Relaxed structures: CdSiP2

In CdSiP2, one P atom in 16 was replaced by Br or Sb. All runs used one cell of 32 atoms, in which the atoms and the lattice relaxed.

Br substituting for P in CdSiP2 (I-42d), 1 in 16, relaxed in HSE06:
32
Lattice="5.7651 -5.6172 -0.1237 -5.7651 -5.6172 0.1237 0.2309 -5.6172 -10.7068" pbc="T T T"
Cd 0.247 -5.642 -10.615
P -1.185 -9.798 -9.543
P 2.085 -7.002 -9.452
P 1.99 -12.704 -9.413
P 4.26 -9.894 -9.42
Cd 0.126 -13.9 -8.182
Si -2.384 -11.142 -8.23
Si 3.03 -11.23 -8.049
Cd 0.27 -8.267 -8.036
P -1.256 -12.395 -6.705
P 1.586 -10.075 -6.723
Br -4.179 -10.401 -6.599
P -1.338 -6.777 -6.616
Si 0.141 -11.23 -5.396
Cd 2.902 -8.267 -5.409
Cd -2.719 -8.282 -5.14
Si -0.21 -5.525 -5.091
P -1.088 -9.894 -4.026
P 1.087 -7.002 -3.993
P -4.583 -7.087 -3.908
P -1.409 -4.181 -3.778
Cd 2.925 -5.642 -2.83
Si 0.026 -8.463 -2.655
Si -0.032 -2.822 -2.645
Cd -2.992 -5.678 -2.446
P 1.528 -3.966 -1.474
P 4.353 -7.238 -1.431
P 1.412 -9.584 -1.265
P -1.412 -7.342 -1.307
Cd 0.168 -5.678 -0.168
Si -2.851 -8.463 0.04
Si -2.793 -2.822 0.03

Br substituting for P in CdSiP2 (I-42d), 1 in 16, relaxed in PBEsol:
32
Lattice="5.7183 -5.5612 -0.1257 -5.7183 -5.5612 0.1257 0.2328 -5.5612 -10.7067" pbc="T T T"
Cd 0.244 -5.593 -10.607
P -1.13 -9.701 -9.545
P 1.964 -12.584 -9.413
P 4.251 -9.796 -9.419
P 2.057 -6.928 -9.442
Cd 0.134 -13.762 -8.174
Si -2.349 -11.022 -8.225
Si 3.007 -11.115 -8.05
Cd 0.274 -8.173 -8.036
P -1.246 -12.294 -6.7
P 1.575 -9.952 -6.723
Br -4.143 -10.273 -6.597
P -1.322 -6.733 -6.62
Si 0.143 -11.115 -5.396
Cd 2.876 -8.173 -5.411
Cd -2.702 -8.201 -5.147
Si -0.219 -5.461 -5.095
P -1.101 -9.796 -4.028
P 1.094 -6.928 -4.005
P -4.532 -7.023 -3.907
P -1.438 -4.14 -3.775
Cd 2.906 -5.593 -2.84
Si 0.023 -8.375 -2.659
Si -0.035 -2.802 -2.646
Cd -2.986 -5.63 -2.442
P 1.528 -3.947 -1.481
P 4.318 -7.15 -1.433
P 1.39 -9.508 -1.259
P -1.4 -7.24 -1.307
Cd 0.185 -5.63 -0.172
Si -2.824 -8.375 0.045
Si -2.766 -2.802 0.032

Br substituting for P in CdSiP2 (I-42d), 1 in 16, relaxed in r2SCAN:
32
Lattice="5.767 -5.6138 -0.1253 -5.767 -5.6138 0.1253 0.2339 -5.6138 -10.7072" pbc="T T T"
Cd 0.248 -5.638 -10.613
P -1.175 -9.79 -9.544
P 2.088 -6.995 -9.454
P 1.99 -12.699 -9.413
P 4.266 -9.888 -9.42
Cd 0.134 -13.898 -8.178
Si -2.369 -11.141 -8.236
Si 3.031 -11.222 -8.051
Cd 0.275 -8.254 -8.035
P -1.251 -12.392 -6.705
P 1.588 -10.065 -6.723
Br -4.179 -10.379 -6.598
P -1.341 -6.778 -6.616
Si 0.145 -11.222 -5.396
Cd 2.901 -8.254 -5.411
Cd -2.725 -8.284 -5.144
Si -0.222 -5.528 -5.085
P -1.09 -9.888 -4.027
P 1.088 -6.995 -3.993
P -4.581 -7.085 -3.909
P -1.416 -4.176 -3.778
Cd 2.928 -5.638 -2.834
Si 0.026 -8.458 -2.656
Si -0.032 -2.821 -2.645
Cd -2.996 -5.677 -2.445
P 1.53 -3.967 -1.474
P 4.355 -7.231 -1.432
P 1.412 -9.58 -1.265
P -1.413 -7.334 -1.307
Cd 0.171 -5.677 -0.169
Si -2.851 -8.458 0.041
Si -2.793 -2.821 0.031

Sb substituting for P in CdSiP2 (I-42d), 1 in 16, relaxed in HSE06:
32
Lattice="5.7502 -5.7248 -0.0206 -5.7502 -5.7248 0.0206 0.0386 -5.7248 -10.5579" pbc="T T T"
Si -2.809 -8.591 -10.544
Cd 0.036 -5.753 -10.525
P 1.774 -12.856 -9.291
P -1.586 -10.026 -9.292
P 4.053 -10.04 -9.282
P 1.779 -7.197 -9.28
Cd -0.071 -14.178 -8.085
Si -2.733 -11.5 -8.023
Si 2.894 -11.444 -7.925
Cd 0.045 -8.57 -7.911
P -1.4 -12.621 -6.593
P 1.462 -10.288 -6.604
Sb -4.289 -10.164 -6.583
P -1.427 -6.896 -6.594
Si 0.03 -11.444 -5.282
Cd 2.878 -8.57 -5.297
Si -0.094 -5.775 -5.165
Cd -2.756 -8.453 -5.102
P -1.129 -10.04 -3.926
P 1.145 -7.197 -3.928
P -4.6 -7.131 -3.896
P -1.241 -4.301 -3.895
Cd 2.887 -5.753 -2.683
Si 0.023 -8.631 -2.596
Si -0.018 -2.867 -2.643
Cd -2.905 -5.728 -2.545
P 1.451 -4.038 -1.398
P 1.434 -9.763 -1.252
P -1.433 -7.462 -1.315
P 4.318 -7.428 -1.335
Cd 0.039 -5.728 -0.084
Si 2.862 -2.906 -0.054

Sb substituting for P in CdSiP2 (I-42d), 1 in 16, relaxed in PBEsol:
32
Lattice="5.7019 -5.6768 -0.0196 -5.7019 -5.6768 0.0196 0.0364 -5.6768 -10.5646" pbc="T T T"
Si -2.785 -8.523 -10.549
Cd 0.034 -5.712 -10.529
P 1.74 -12.745 -9.299
P 4.039 -9.958 -9.29
P -1.549 -9.943 -9.297
P 1.741 -7.14 -9.283
Cd -0.08 -14.047 -8.103
Si -2.713 -11.403 -8.026
Si 2.87 -11.346 -7.928
Cd 0.044 -8.497 -7.917
P -1.394 -12.535 -6.595
P 1.448 -10.178 -6.608
Sb -4.254 -10.046 -6.588
P -1.411 -6.859 -6.601
Si 0.027 -11.346 -5.288
Cd 2.853 -8.497 -5.299
Si -0.092 -5.726 -5.17
Cd -2.725 -8.371 -5.093
P -1.142 -9.958 -3.926
P -4.545 -7.068 -3.897
P 1.156 -7.14 -3.933
P -1.257 -4.267 -3.899
Cd 2.863 -5.712 -2.686
Si 0.024 -8.561 -2.595
Si -0.02 -2.846 -2.647
Cd -2.881 -5.682 -2.546
P 1.44 -4.029 -1.405
P -1.421 -7.379 -1.316
P 4.281 -7.347 -1.335
P 1.42 -9.706 -1.246
Cd 0.04 -5.682 -0.086
Si 2.836 -2.884 -0.056

Sb substituting for P in CdSiP2 (I-42d), 1 in 16, relaxed in r2SCAN:
32
Lattice="5.7525 -5.7267 -0.0202 -5.7525 -5.7267 0.0202 0.0379 -5.7267 -10.5535" pbc="T T T"
Si -2.811 -8.595 -10.54
Cd 0.035 -5.756 -10.52
P 1.772 -12.859 -9.288
P -1.584 -10.03 -9.289
P 4.055 -10.044 -9.279
P 1.776 -7.2 -9.276
Cd -0.074 -14.18 -8.088
Si -2.734 -11.504 -8.019
Si 2.894 -11.448 -7.922
Cd 0.045 -8.572 -7.908
P -1.401 -12.628 -6.59
P 1.462 -10.289 -6.601
Sb -4.291 -10.158 -6.581
P -1.428 -6.901 -6.592
Si 0.029 -11.448 -5.28
Cd 2.879 -8.572 -5.294
Si -0.094 -5.778 -5.163
Cd -2.754 -8.453 -5.094
P -1.131 -10.044 -3.923
P 1.147 -7.2 -3.926
P -4.601 -7.133 -3.894
P -1.245 -4.303 -3.893
Cd 2.889 -5.756 -2.682
Si 0.024 -8.634 -2.594
Si -0.018 -2.868 -2.642
Cd -2.906 -5.731 -2.543
P 1.451 -4.042 -1.399
P -1.433 -7.463 -1.314
P 4.319 -7.429 -1.334
P 1.435 -9.769 -1.249
Cd 0.039 -5.731 -0.085
Si 2.862 -2.908 -0.055
